Orthorhombic Sn2GeSi5 from first principles

The starting structure is that of GeSi7 (P-43m), with 2/7 of the Si replaced by Sn in one ordered arrangement.

VASP relaxed the cell in PBE, with PBE PAW potentials (Si, Ge_d, Sn_d), a 520 eV cutoff, Gaussian smearing of 0.1 eV. That geometry also served for the hybrid HSE06 (VASP) and r2SCAN (VASP). A copy was also relaxed with the machine-learned potential PET-OMat-S.

Computing times, on virtual CPUs of a shared server
Method | k-points | One run
PBE (VASP) | 6×6×6 | 4 min on 1 CPU
r2SCAN (VASP) | 6×6×6 | 2.2 min on 6 CPUs
HSE06 (VASP) | 4×4×4 | 2.6 min on 16 CPUs
PET-OMat-S | n/a | under 1 s on 1 CPU
One run is the wall time to compute the 8-atom cell from scratch, at fixed geometry with those k-points, plus any analysis of its bands, orbitals and charges, which differs between methods.

The crystal is orthorhombic (Cmm2). Its primitive cell in extended XYZ format, in Å:
8
Lattice="4.0881 -4.0749 0 4.0881 4.0749 0 0 0 5.8289" pbc="T T T"
Si 4.088 0 5.678
Si 2.044 2.037 3.06
Si 2.044 -2.037 3.06
Si 2.067 0 4.357
Si 6.109 0 4.357
Ge 0 0 5.683
Sn 4.088 -2.014 1.475
Sn 4.088 2.014 1.475

Property | Method and value
Band gap (eV) | PBE gives 0.14, HSE06 gives 0.71, r2SCAN gives 0.38
Formation energy (eV/atom) | PBE gives 0.115, PET-OMat-S gives 0.116
Volume per atom (Å³) | PBE gives 24.28, PET-OMat-S gives 24.24
Bulk modulus (GPa) | PET-OMat-S gives 66
Harmonic-mean hole mass (m_e) | r2SCAN gives 0.15

At 0 K, PET-OMat-S finds no imaginary vibration in a supercell of 64 atoms. In PBE it is unstable against its elements.